Relaxed structures from a DFT study of interstitial Al in Si2ON2 (Cmc21)

They can include metastable forms and reference structures, such as a clean host or a free molecule. Learned potentials proposed many of the starting structures, and made any amorphous part.

A periodic cell (AlN32O16Si32, charge +1), relaxed in r2SCAN:
81
Lattice="8.8846 -5.5009 0 -8.8846 -5.5009 0 0 -5.5009 -9.712" pbc="T T T"
O -4.423 -12.648 -9.579
O 0.018 -15.382 -9.468
O 4.453 -12.607 -9.471
O 0.007 -9.857 -9.476
N -2.467 -14.443 -8.98
N 2.505 -14.432 -8.979
N -6.897 -11.69 -8.972
N -1.937 -11.701 -8.98
N 1.959 -11.684 -8.983
N 6.941 -11.69 -8.983
N -2.49 -8.941 -8.98
N 2.494 -8.936 -8.982
Si -1.528 -11.841 -7.314
Si 1.596 -11.813 -7.312
Si 2.862 -9.085 -7.314
Si 6.043 -9.089 -7.315
Si -6.045 -9.023 -7.307
Si -2.812 -9.029 -7.307
Si -1.577 -6.315 -7.314
Si 1.553 -6.336 -7.32
Al -4.441 -11.512 -7.229
O 0.031 -12.135 -7.056
O 4.452 -9.316 -7.075
O -0.007 -6.628 -7.073
O -4.429 -9.282 -7.017
N -6.889 -10.333 -6.554
N -1.964 -10.332 -6.553
N -2.406 -13.106 -6.529
N 2.491 -13.05 -6.536
N 1.974 -10.324 -6.545
N 6.927 -10.33 -6.542
N -2.463 -7.557 -6.535
N 2.43 -7.598 -6.529
Si -1.566 -10.183 -4.87
Si 1.583 -10.183 -4.876
Si 2.852 -7.452 -4.859
Si 6.055 -7.456 -4.859
Si -6.002 -7.417 -4.865
Si -2.856 -7.42 -4.866
Si -1.559 -4.685 -4.876
Si 1.592 -4.677 -4.872
O 0.007 -9.852 -4.655
O 4.454 -7.109 -4.738
O 0.017 -4.353 -4.663
O -4.429 -7.088 -4.635
N -1.94 -11.691 -4.117
N 1.946 -11.688 -4.119
N 2.513 -8.952 -4.108
N 6.396 -8.956 -4.106
N -6.363 -8.94 -4.133
N -2.499 -8.944 -4.133
N -1.919 -6.191 -4.12
N 1.969 -6.185 -4.117
Si -2.856 -9.098 -2.458
Si -7.316 -6.337 -2.452
Si -1.543 -6.34 -2.453
Si 2.885 -3.591 -2.458
Si 2.884 -9.097 -2.436
Si 1.592 -6.337 -2.445
Si 7.318 -6.343 -2.444
Si -2.861 -3.602 -2.434
O 0.002 -12.175 -2.199
O -4.429 -9.415 -2.202
O 4.452 -9.43 -2.186
O 0.025 -6.667 -2.2
N -1.928 -10.331 -1.697
N 1.947 -10.331 -1.691
N -6.392 -7.584 -1.714
N -2.457 -7.593 -1.714
N 2.523 -7.576 -1.698
N 6.386 -7.583 -1.697
N -1.93 -4.838 -1.687
N 1.954 -4.823 -1.7
Si -2.829 -7.454 -0.055
Si 2.866 -1.95 -0.054
Si 2.884 -7.419 -0.029
Si -7.297 -4.68 -0.023
Si -1.559 -4.683 -0.021
Si 1.577 -4.679 -0.031
Si 7.331 -4.688 -0.028
Si -2.865 -1.925 -0.028

A periodic cell (AlN64O32Si64, charge +2, atomic moments summing to 0.5 μB), relaxed in r2SCAN:
161
Lattice="-8.8846 0 9.712 8.8846 0 9.712 -8.8846 11.0019 0" pbc="T T T"
N -6.383 7.569 0.752
Si -2.9 1.944 2.408
Si -1.567 4.673 2.428
Si -6.015 7.406 2.418
Si -7.288 10.182 2.411
O -4.446 7.1 2.69
O -8.885 9.915 2.783
N -1.98 0.689 3.171
N 1.981 0.688 3.171
N -2.501 3.432 3.182
N -6.95 6.186 3.189
N -6.381 8.932 3.176
Si -1.658 0.844 4.821
Si 1.659 0.842 4.821
Si -5.94 9.021 4.827
Si -6.008 3.567 4.859
Si -2.863 3.603 4.851
Si -7.31 6.303 4.862
Si -1.567 6.331 4.858
O 0.001 0.72 5.061
O -4.432 3.88 5.115
O -8.884 6.598 5.149
O -4.414 9.422 5.117
Al -8.884 9.653 5.233
N -6.374 2.058 5.609
N -2.439 2.091 5.629
N 2.441 2.09 5.629
N -6.926 4.808 5.619
N -1.935 4.822 5.617
N -6.379 7.56 5.614
N -2.497 7.566 5.611
N -10.835 10.276 5.588
N -6.934 10.274 5.588
O -8.885 9.846 7.19
Si -6.006 1.919 7.281
Si -2.862 1.949 7.303
Si 2.863 1.949 7.303
Si -7.313 4.661 7.288
Si -1.567 4.685 7.292
Si 1.567 4.684 7.292
Si -11.762 7.397 7.293
Si -6.007 7.397 7.293
Si -2.861 7.426 7.285
Si -10.549 10.186 7.327
Si -7.221 10.185 7.327
Si -1.567 10.176 7.287
O -4.424 1.585 7.508
O 4.424 1.585 7.509
O -8.885 4.336 7.532
O 0 4.338 7.535
O -4.437 7.104 7.534
N -6.932 0.682 8.038
N -1.926 0.69 8.047
N 1.927 0.689 8.046
N -6.372 3.429 8.036
N -2.496 3.443 8.049
N 2.495 3.442 8.049
N -10.821 6.179 8.043
N -6.947 6.178 8.043
N -1.936 6.19 8.045
N 1.936 6.189 8.044
N -2.5 8.937 8.037
N -11.378 8.919 8.061
N -6.391 8.918 8.061
Si -7.315 0.839 9.703
Si -1.574 0.835 9.741
Si 1.575 0.835 9.74
Si 7.316 0.84 9.703
Si -11.758 3.585 9.708
Si -6.011 3.585 9.708
Si -2.87 3.591 9.724
Si 2.87 3.591 9.724
Si -10.454 6.326 9.72
Si -7.315 6.325 9.72
Si -1.566 6.33 9.718
Si 1.566 6.329 9.717
Si -14.905 9.077 9.707
Si -11.769 9.073 9.744
Si -6 9.073 9.744
Si -2.863 9.078 9.707
O 0 1.149 9.956
O -8.884 1.169 9.96
O -4.441 3.911 9.965
O 4.441 3.91 9.965
O -8.884 6.667 9.963
O 0 6.665 9.972
O -13.336 9.418 9.965
O -4.433 9.419 9.965
N -6.375 2.068 10.459
N -2.5 2.075 10.472
N 2.501 2.074 10.471
N 6.376 2.069 10.459
N -10.821 4.815 10.468
N -6.949 4.814 10.468
N -1.938 4.822 10.476
N 1.938 4.821 10.476
N -11.393 7.562 10.473
N -6.375 7.562 10.473
N -2.501 7.57 10.465
N -15.851 10.316 10.459
N -10.823 10.317 10.467
N -6.946 10.316 10.466
N -1.918 10.317 10.459
Si -5.985 1.943 12.119
Si -2.858 1.926 12.149
Si 2.858 1.925 12.149
Si -7.317 4.673 12.141
Si -1.568 4.672 12.148
Si 1.568 4.671 12.147
Si -11.755 7.417 12.149
Si -6.014 7.417 12.15
Si -2.87 7.407 12.13
Si -10.452 10.17 12.146
Si -7.317 10.17 12.146
Si -1.597 10.183 12.123
O -4.429 1.597 12.392
O 4.43 1.596 12.392
O -8.885 4.335 12.398
O 0 4.341 12.399
O -4.439 7.101 12.402
O -8.885 9.835 12.383
N -1.932 0.681 12.893
N 1.932 0.68 12.893
N -6.383 3.432 12.894
N -2.502 3.437 12.899
N 2.503 3.436 12.899
N -10.826 6.18 12.898
N -6.943 6.179 12.898
N -1.934 6.187 12.901
N -11.383 8.932 12.896
N -6.387 8.931 12.896
N -2.503 8.932 12.888
Si -2.944 9.023 14.539
Si -1.564 0.834 14.569
Si 1.564 0.833 14.568
Si -6.021 3.602 14.563
Si -2.876 3.568 14.572
Si -7.317 6.33 14.57
Si -1.573 6.304 14.575
Si -11.72 9.079 14.573
Si -6.049 9.079 14.573
O 0 1.179 14.818
O -4.452 3.88 14.827
O -8.884 6.661 14.817
O -4.47 9.422 14.829
N -2.51 2.059 15.321
N -6.95 4.821 15.329
N -1.959 4.809 15.331
N -6.386 7.566 15.323
N -2.504 7.562 15.326
N -10.804 10.321 15.322
N -6.965 10.32 15.322
Si -2.879 1.919 16.993
Si -1.572 4.662 17
Si -6.023 7.425 16.997
Si -7.318 10.175 16.999
O -4.447 7.103 17.246
O -8.885 9.853 17.266
N -1.952 0.683 17.75
N -2.513 3.43 17.748
N -6.384 8.936 17.749

A periodic cell (AlN32O16Si32, charge +2, atomic moments summing to 0.5 μB), relaxed in r2SCAN:
81
Lattice="8.8846 -5.5009 0 -8.8846 -5.5009 0 0 -5.5009 -9.712" pbc="T T T"
Si -7.304 -10.184 -9.694
Si 7.324 -10.184 -9.692
Si -2.882 -7.436 -9.692
Si 2.9 -7.439 -9.693
O 0.01 -15.367 -9.47
O -4.423 -12.596 -9.461
O 4.44 -12.593 -9.462
O 0.011 -9.829 -9.472
N -2.491 -14.447 -8.964
N 2.512 -14.448 -8.965
N -6.937 -11.704 -8.965
N -1.917 -11.694 -8.973
N 1.936 -11.695 -8.972
N 6.954 -11.702 -8.962
N 2.524 -8.95 -8.961
N -2.505 -8.948 -8.962
Si -1.57 -11.832 -7.309
Si 1.593 -11.837 -7.31
Si -6.014 -9.108 -7.296
Si -2.885 -9.092 -7.295
Si 2.9 -9.091 -7.293
Si 6.031 -9.106 -7.295
Si -1.56 -6.356 -7.286
Si 1.571 -6.357 -7.29
O 0.01 -12.135 -7.011
O -4.447 -9.43 -7.023
O 4.465 -9.421 -7.018
O 0.006 -6.693 -7.037
N -2.489 -13.083 -6.545
N 2.512 -13.086 -6.547
N -6.954 -10.338 -6.534
N -1.953 -10.335 -6.537
N 1.972 -10.337 -6.538
N 6.966 -10.337 -6.532
N -2.506 -7.586 -6.531
N 2.514 -7.587 -6.532
Si -1.579 -10.144 -4.891
Si 1.592 -10.149 -4.893
Si -5.96 -7.478 -4.894
Si 5.972 -7.471 -4.903
Si -2.861 -7.431 -4.862
Si 2.874 -7.435 -4.864
Si -1.569 -4.711 -4.86
Si 1.583 -4.715 -4.862
O 0.008 -9.921 -4.623
O -4.435 -7.082 -4.576
O 4.448 -7.083 -4.589
O 0.009 -4.353 -4.543
Al 0.008 -12.736 -4.336
N -1.833 -11.755 -4.138
N 1.84 -11.771 -4.147
N -6.385 -8.952 -4.105
N -2.5 -8.956 -4.104
N 2.521 -8.961 -4.105
N 6.408 -8.94 -4.104
N -1.93 -6.206 -4.101
N 1.942 -6.212 -4.103
O 0.005 -12.282 -2.464
Si -2.857 -9.074 -2.423
Si 2.875 -9.077 -2.425
Si -7.224 -6.335 -2.39
Si -1.557 -6.339 -2.424
Si 1.572 -6.341 -2.424
Si 7.234 -6.329 -2.388
Si -2.877 -3.611 -2.427
Si 2.894 -3.614 -2.426
O -4.421 -9.436 -2.195
O 4.439 -9.436 -2.191
O 0.007 -6.668 -2.17
N -1.908 -10.326 -1.678
N 1.925 -10.331 -1.68
N -6.357 -7.588 -1.671
N -2.491 -7.578 -1.676
N 2.507 -7.581 -1.678
N 6.373 -7.587 -1.669
N -1.931 -4.824 -1.678
N 1.951 -4.829 -1.679
Si -2.855 -7.431 -0.002
Si 2.873 -7.432 -0.004
Si -1.557 -4.674 -0.005
Si 1.577 -4.676 -0.005

A periodic cell (AlN32O16Si32, charge +1), relaxed in r2SCAN:
81
Lattice="8.8846 -5.5009 0 -8.8846 -5.5009 0 0 -5.5009 -9.712" pbc="T T T"
Si -2.839 -12.976 -9.702
Si 2.869 -7.465 -9.701
O 0.028 -15.357 -9.473
O 4.457 -12.628 -9.519
O -0.006 -9.857 -9.483
O -4.426 -12.869 -9.368
N 2.51 -14.41 -8.973
N -6.907 -11.68 -8.964
N -1.943 -11.694 -8.965
N 1.957 -11.664 -8.956
N 6.961 -11.676 -8.957
N -2.484 -8.917 -8.971
N -2.425 -14.451 -8.938
N 2.443 -8.935 -8.938
Si -1.563 -11.829 -7.288
Si 1.58 -11.811 -7.283
Si -6.011 -9.054 -7.278
Si -2.846 -9.064 -7.277
Si 2.881 -9.074 -7.284
Si 6.029 -9.085 -7.284
Si -1.55 -6.321 -7.283
Si 1.593 -6.318 -7.288
O -4.43 -9.376 -7.072
O 4.454 -9.418 -7.067
O 0.022 -6.647 -7.055
O 0.01 -12.143 -7.047
N -2.496 -13.066 -6.54
N 2.509 -13.05 -6.534
N -6.933 -10.3 -6.54
N -1.932 -10.314 -6.537
N 1.955 -10.309 -6.527
N 6.953 -10.322 -6.525
N -2.474 -7.563 -6.532
N 2.531 -7.551 -6.54
Si -1.549 -10.156 -4.865
Si 1.587 -10.158 -4.863
Si -5.997 -7.403 -4.863
Si -2.856 -7.415 -4.862
Si 2.888 -7.382 -4.874
Si 6.026 -7.393 -4.874
Si -1.561 -4.666 -4.863
Si 1.574 -4.644 -4.866
O 0.02 -9.826 -4.609
O -4.425 -7.081 -4.619
O 4.458 -7.07 -4.599
O 0.004 -4.321 -4.609
N -1.915 -11.671 -4.115
N 1.978 -11.658 -4.1
N -6.38 -8.91 -4.11
N -2.482 -8.924 -4.108
N 2.52 -8.903 -4.125
N 6.383 -8.917 -4.125
N -1.943 -6.169 -4.102
N 1.948 -6.156 -4.116
Si 2.824 -9.007 -2.466
Si -2.807 -3.516 -2.466
Si -2.862 -9.077 -2.44
Si -7.276 -6.322 -2.435
Si -1.58 -6.328 -2.436
Si 1.563 -6.284 -2.448
Si 7.352 -6.295 -2.446
Si 2.886 -3.567 -2.442
O 0.037 -12.121 -2.182
O -4.431 -9.414 -2.203
O -0.005 -6.612 -2.181
O 4.45 -9.32 -2.145
N -1.922 -10.304 -1.678
N 1.99 -10.295 -1.68
N -6.348 -7.556 -1.672
N -2.5 -7.567 -1.673
N 2.488 -7.525 -1.687
N 6.427 -7.538 -1.687
N -1.974 -4.804 -1.68
N 1.945 -4.791 -1.679
Al -4.433 -4.862 -0.366
Si 2.864 -7.38 -0.015
Si -7.305 -4.673 -0.004
Si -1.559 -4.683 -0.004
Si 1.566 -4.666 -0.009
Si 7.342 -4.677 -0.007
Si -2.836 -1.888 -0.015

A periodic cell (AlN32O16Si32, charge +3), relaxed in HSE06:
81
Lattice="8.8846 -5.5009 0 -8.8846 -5.5009 0 0 -5.5009 -9.712" pbc="T T T"
Si -2.808 -7.394 -9.689
Si 2.81 -7.392 -9.687
O 0.001 -14.839 -9.54
Al 0.001 -12.806 -9.46
O -4.496 -12.519 -9.401
O 4.498 -12.516 -9.404
O -0.001 -9.91 -9.433
N -1.772 -11.827 -9.048
N 1.773 -11.825 -9.047
N -7.058 -11.647 -8.95
N 7.061 -11.649 -8.951
N -2.559 -14.433 -8.922
N 2.559 -14.431 -8.923
N -2.489 -8.939 -8.937
N 2.487 -8.937 -8.937
O 0.001 -12.39 -7.385
Si -1.61 -11.887 -7.257
Si 1.612 -11.886 -7.256
Si -2.831 -9.085 -7.253
Si 2.831 -9.083 -7.253
Si -5.958 -9.114 -7.231
Si 5.957 -9.117 -7.231
Si -1.552 -6.318 -7.242
Si 1.553 -6.316 -7.241
O -4.392 -9.442 -7.005
O 4.391 -9.444 -7.008
O 0.001 -6.632 -6.951
N -1.876 -10.363 -6.551
N 1.876 -10.361 -6.551
N -2.545 -13.085 -6.51
N 2.545 -13.083 -6.508
N -6.92 -10.323 -6.487
N 6.92 -10.326 -6.487
N -2.469 -7.579 -6.512
N 2.472 -7.576 -6.512
Si -1.564 -10.205 -4.84
Si 1.565 -10.203 -4.84
Si -5.961 -7.427 -4.817
Si -2.829 -7.431 -4.831
Si 2.83 -7.429 -4.83
Si 5.961 -7.43 -4.819
Si -1.56 -4.666 -4.814
Si 1.56 -4.665 -4.814
O 0 -9.886 -4.592
O -4.394 -7.081 -4.577
O 4.396 -7.08 -4.576
O 0 -4.292 -4.587
N -1.958 -11.705 -4.091
N 1.962 -11.701 -4.088
N -2.494 -8.959 -4.102
N 2.494 -8.957 -4.102
N -6.353 -8.945 -4.083
N 6.35 -8.948 -4.083
N -1.841 -6.219 -4.048
N 1.842 -6.217 -4.047
Si -2.882 -9.125 -2.442
Si 2.882 -9.121 -2.441
Si -7.32 -6.35 -2.42
Si -1.598 -6.35 -2.365
Si 7.323 -6.351 -2.422
Si 1.597 -6.349 -2.364
Si -2.888 -3.579 -2.413
Si 2.888 -3.578 -2.414
O 0.001 -12.175 -2.17
O -4.44 -9.433 -2.137
O 4.439 -9.429 -2.134
N -1.92 -10.327 -1.661
N 1.921 -10.326 -1.662
N -2.522 -7.612 -1.651
O 0 -6.732 -1.731
N -1.943 -4.826 -1.659
N 1.942 -4.824 -1.659
N -6.39 -7.578 -1.645
N 2.521 -7.609 -1.648
N 6.394 -7.58 -1.646
Si -2.989 -7.466 -0.012
Si 2.99 -7.464 -0.011
Si -7.282 -4.615 -0.002
Si -1.574 -4.64 -0.01
Si 1.572 -4.638 -0.01
Si 7.283 -4.616 -0.002

A periodic cell (AlN32O16Si32, charge +2, net moment 1 μB), relaxed in HSE06:
81
Lattice="8.8846 -5.5009 0 -8.8846 -5.5009 0 0 -5.5009 -9.712" pbc="T T T"
O -4.42 -12.627 -9.464
O 4.393 -12.629 -9.462
O -0.013 -9.809 -9.5
O -0.013 -15.453 -9.197
N -2.46 -14.423 -8.963
N 2.432 -14.424 -8.965
N -6.904 -11.713 -8.973
N -1.93 -11.675 -8.97
N 1.903 -11.675 -8.968
N 6.876 -11.712 -8.974
N -2.539 -8.947 -8.963
N 2.512 -8.948 -8.964
Al -0.013 -14.833 -7.286
Si -1.592 -11.792 -7.293
Si 1.565 -11.793 -7.292
Si -2.92 -9.099 -7.295
Si 2.892 -9.098 -7.296
Si -6.019 -9.044 -7.314
Si 5.992 -9.044 -7.312
Si -1.604 -6.414 -7.328
Si 1.576 -6.415 -7.327
O -0.014 -6.686 -7.111
O -0.014 -12.052 -6.993
O -4.496 -9.457 -7.034
O 4.468 -9.456 -7.032
N -7.146 -10.267 -6.622
N 7.119 -10.267 -6.62
N -2.496 -13.067 -6.538
N 2.47 -13.068 -6.537
N -1.995 -10.313 -6.525
N 1.968 -10.313 -6.526
N -2.558 -7.573 -6.539
N 2.531 -7.573 -6.537
Si -1.582 -10.175 -4.861
Si 1.555 -10.177 -4.862
Si -6.026 -7.411 -4.857
Si -2.894 -7.439 -4.852
Si 2.867 -7.438 -4.851
Si 5.999 -7.412 -4.858
Si -1.597 -4.67 -4.834
Si 1.569 -4.671 -4.836
O -0.013 -4.297 -4.694
O -0.013 -9.847 -4.638
O -4.457 -7.093 -4.618
O 4.43 -7.093 -4.619
N -1.95 -11.687 -4.104
N 1.922 -11.688 -4.102
N -6.37 -8.946 -4.127
N -2.501 -8.934 -4.102
N 2.473 -8.935 -4.104
N 6.343 -8.946 -4.126
N -1.953 -6.182 -4.135
N 1.926 -6.181 -4.134
Si -2.857 -9.086 -2.432
Si 2.83 -9.086 -2.434
Si -7.336 -6.361 -2.435
Si 7.309 -6.36 -2.436
Si -1.584 -6.325 -2.445
Si 1.558 -6.326 -2.444
Si -2.922 -3.595 -2.44
Si 2.895 -3.595 -2.441
O -0.014 -12.21 -2.172
O -4.423 -9.43 -2.182
O 4.395 -9.43 -2.183
O -0.014 -6.636 -2.221
N -1.893 -10.322 -1.675
N 1.866 -10.322 -1.677
N -6.366 -7.579 -1.695
N -2.488 -7.575 -1.688
N 2.462 -7.575 -1.687
N 6.338 -7.579 -1.696
N -1.972 -4.821 -1.693
N 1.946 -4.822 -1.694
Si -2.85 -7.405 -0.024
Si 2.823 -7.405 -0.022
Si -7.283 -4.721 -0.007
Si -1.579 -4.659 -0.023
Si 1.553 -4.66 -0.024
Si 7.256 -4.719 -0.006
Si -2.932 -1.957 -0.028
Si 2.905 -1.956 -0.028

A periodic cell (AlN32O16Si32, charge +1), relaxed in HSE06:
81
Lattice="8.8846 -5.5009 0 -8.8846 -5.5009 0 0 -5.5009 -9.712" pbc="T T T"
O -0.015 -15.448 -9.459
O -4.43 -12.64 -9.465
O 4.405 -12.648 -9.462
O -0.012 -9.84 -9.484
N -2.468 -14.456 -8.959
N 2.432 -14.449 -8.96
N -6.917 -11.712 -8.967
N -1.929 -11.7 -8.957
N 1.907 -11.692 -8.954
N 6.89 -11.717 -8.968
N -2.517 -8.956 -8.963
N 2.492 -8.95 -8.963
Al -0.014 -14.366 -7.582
Si -1.604 -11.785 -7.273
Si 1.579 -11.78 -7.271
Si -6.02 -9.078 -7.293
Si -2.898 -9.081 -7.293
Si 2.871 -9.076 -7.292
Si 5.992 -9.083 -7.29
Si -1.603 -6.366 -7.301
Si 1.576 -6.361 -7.3
O -4.469 -9.397 -7.063
O 4.44 -9.394 -7.054
O -0.013 -6.626 -7.091
O -0.013 -11.89 -6.927
N -2.482 -13.081 -6.537
N 2.459 -13.077 -6.536
N -6.955 -10.334 -6.545
N -2.031 -10.318 -6.509
N 2 -10.312 -6.51
N 6.924 -10.341 -6.544
N -2.514 -7.584 -6.53
N 2.488 -7.578 -6.53
Si -1.588 -10.177 -4.857
Si 1.56 -10.172 -4.857
Si -6.034 -7.429 -4.859
Si -2.89 -7.439 -4.857
Si 2.864 -7.434 -4.857
Si 6.008 -7.434 -4.859
Si -1.597 -4.695 -4.851
Si 1.568 -4.691 -4.851
O -0.015 -4.367 -4.664
O -0.014 -9.843 -4.643
O -4.461 -7.114 -4.629
O 4.437 -7.112 -4.631
N -1.946 -11.698 -4.113
N 1.922 -11.692 -4.112
N -6.405 -8.943 -4.109
N -2.51 -8.939 -4.098
N 2.481 -8.933 -4.099
N 6.373 -8.948 -4.108
N -1.964 -6.198 -4.105
N 1.94 -6.191 -4.104
Si -2.885 -9.094 -2.436
Si 2.857 -9.089 -2.437
Si -7.328 -6.36 -2.446
Si 7.301 -6.364 -2.446
Si -1.583 -6.347 -2.434
Si 1.558 -6.343 -2.433
Si -2.892 -3.604 -2.435
Si 2.863 -3.598 -2.437
O -0.013 -12.175 -2.181
O -4.452 -9.42 -2.188
O 4.422 -9.422 -2.186
O -0.012 -6.664 -2.196
N -1.961 -10.351 -1.694
N 1.929 -10.344 -1.696
N -6.389 -7.587 -1.685
N -2.493 -7.595 -1.673
N 2.471 -7.589 -1.672
N 6.364 -7.593 -1.684
N -1.964 -4.842 -1.678
N 1.936 -4.836 -1.68
Si -2.859 -7.434 -0.007
Si 2.832 -7.429 -0.006
Si -7.283 -4.735 -0.039
Si -1.578 -4.682 -0.011
Si 1.555 -4.676 -0.013
Si 7.252 -4.739 -0.037
Si -2.91 -1.962 -0.017
Si 2.884 -1.956 -0.018

A periodic cell (AlN32O16Si32, net moment 1 μB), relaxed in HSE06:
81
Lattice="8.8846 -5.5009 0 -8.8846 -5.5009 0 0 -5.5009 -9.712" pbc="T T T"
Si 2.802 -12.956 -9.704
Si -2.9 -12.813 -9.697
Si -7.43 -10.156 -9.704
Si -1.549 -10.128 -9.699
Si 7.244 -10.138 -9.708
Si -2.907 -7.425 -9.694
Si 4.33 -9.872 -9.602
O -0.11 -15.213 -9.497
O 0.021 -9.737 -9.468
O 4.389 -12.772 -9.427
O -4.383 -12.371 -9.334
N -1.843 -11.663 -8.96
N 1.883 -11.689 -8.965
N -2.643 -14.402 -8.928
N 2.392 -14.433 -8.946
N 6.877 -11.644 -8.946
N 2.643 -9.023 -8.94
N -2.477 -8.908 -8.932
N 1.729 -6.141 -8.937
Si -1.565 -11.772 -7.267
Si 1.556 -11.815 -7.277
Si -6.071 -9.078 -7.289
Si -2.925 -9.055 -7.279
Si -1.658 -6.293 -7.262
Si 1.454 -6.283 -7.285
Si 2.813 -9.033 -7.215
Si 5.981 -9.004 -7.207
O -4.493 -9.414 -7.072
O -0.009 -12.109 -6.978
O -0.105 -6.617 -6.955
O 4.402 -9.276 -6.939
N -2.494 -13.006 -6.505
N 2.486 -13.05 -6.547
N -7.017 -10.293 -6.522
N -1.975 -10.274 -6.52
N 1.923 -10.304 -6.521
N 6.866 -10.28 -6.507
N -2.602 -7.527 -6.533
N 2.385 -7.532 -6.523
Si -1.594 -10.119 -4.852
Si 1.541 -10.149 -4.851
Si -6.083 -7.404 -4.864
Si -2.93 -7.384 -4.852
Si 2.807 -7.383 -4.856
Si 1.485 -4.653 -4.865
Si 5.965 -7.356 -4.84
Si -1.651 -4.631 -4.832
O 4.384 -7.051 -4.654
O -0.023 -9.822 -4.622
O -4.506 -7.122 -4.594
O -0.082 -4.35 -4.599
N -2.012 -11.614 -4.082
N 1.893 -11.65 -4.117
N -6.531 -8.892 -4.144
N 2.464 -8.901 -4.101
N 6.332 -8.87 -4.085
N -2.44 -8.845 -4.097
N 1.89 -6.15 -4.091
N -2.046 -6.124 -4.08
O -4.491 -9.411 -2.589
Si -2.926 -9.027 -2.462
Si 2.815 -3.528 -2.502
Si 2.818 -9.074 -2.423
Si -7.358 -6.317 -2.441
Si -1.623 -6.289 -2.421
Si 1.54 -6.309 -2.421
Si 7.248 -6.286 -2.415
Si -2.92 -3.547 -2.412
O -0.065 -12.088 -2.187
O 4.396 -9.385 -2.18
O -0.044 -6.591 -2.183
N -6.414 -7.549 -1.77
N -2.057 -10.285 -1.65
N 1.882 -10.302 -1.665
N 2.448 -7.561 -1.668
N -2.55 -7.535 -1.658
N 6.334 -7.537 -1.657
N -1.973 -4.777 -1.651
N 1.971 -4.806 -1.66
Al -6.003 -7.293 -0.023
Si 1.551 -4.67 -0.003

A periodic cell (AlN32O16Si32, charge -1), relaxed in HSE06:
81
Lattice="8.8846 -5.5009 0 -8.8846 -5.5009 0 0 -5.5009 -9.712" pbc="T T T"
Si 2.825 -12.938 -9.699
Si -2.945 -12.836 -9.701
Si -7.434 -10.157 -9.71
Si -1.523 -10.151 -9.677
Si 7.231 -10.168 -9.677
Si -2.896 -7.435 -9.66
O -0.118 -15.235 -9.499
O 0.051 -9.762 -9.452
O 4.405 -12.851 -9.36
O -4.376 -12.273 -9.272
N 2.371 -14.421 -8.957
N 1.894 -11.683 -8.971
N -7.141 -11.647 -8.962
N 2.672 -8.997 -8.97
N -1.843 -11.686 -8.949
N 6.917 -11.683 -8.907
N -2.445 -8.924 -8.906
N 6.239 -8.919 -8.906
Si -1.575 -11.78 -7.255
Si 1.551 -11.792 -7.292
Si -6.079 -9.061 -7.305
Si -2.923 -9.07 -7.26
Si 2.842 -9.028 -7.256
Si 1.474 -6.285 -7.307
Si 5.973 -9.029 -7.195
Si -1.642 -6.325 -7.226
O -4.504 -9.399 -7.08
O -0.009 -12.087 -6.972
O 4.405 -9.292 -6.897
O -0.078 -6.623 -6.935
N 2.479 -13.031 -6.563
N -2.474 -13.035 -6.488
N -7.02 -10.284 -6.542
N -2.012 -10.299 -6.477
N 1.916 -10.277 -6.542
N 6.853 -10.308 -6.493
N -2.579 -7.559 -6.487
N 2.414 -7.524 -6.543
Si 1.523 -10.118 -4.872
Si -6.11 -7.384 -4.878
Si 2.821 -7.372 -4.873
Si 1.467 -4.648 -4.888
Si -1.631 -10.101 -4.799
Si -2.94 -7.424 -4.801
Si 5.981 -7.364 -4.827
Si -1.676 -4.652 -4.822
O 4.398 -7.061 -4.657
O -0.042 -9.804 -4.638
O -4.528 -7.139 -4.604
O -0.104 -4.4 -4.613
N -6.644 -8.838 -4.163
N -2.009 -11.623 -4.054
N 1.885 -11.614 -4.132
N 2.453 -8.88 -4.106
N 6.341 -8.874 -4.065
N -2.074 -6.129 -4.061
N 1.915 -6.13 -4.106
N -2.457 -8.849 -4.001
O -4.575 -9.518 -2.872
Si -7.357 -6.299 -2.454
Si 2.792 -3.523 -2.548
Si 2.826 -9.058 -2.429
Si -1.609 -6.292 -2.415
Si 1.56 -6.292 -2.431
Si 7.235 -6.278 -2.384
Si -2.905 -3.553 -2.389
Si -3.1 -9.024 -2.325
O -0.064 -12.064 -2.173
O 4.402 -9.393 -2.187
O -0.022 -6.602 -2.212
N -6.383 -7.526 -1.806
N 1.881 -10.283 -1.675
N -2.559 -7.494 -1.654
N 2.485 -7.537 -1.673
N 1.95 -4.781 -1.679
N -2.1 -10.295 -1.613
N 6.336 -7.545 -1.629
N -1.941 -4.771 -1.637
Si 4.492 -4.298 -0.147
Al -5.949 -7.299 -0.048
Si 1.602 -4.653 -0.004
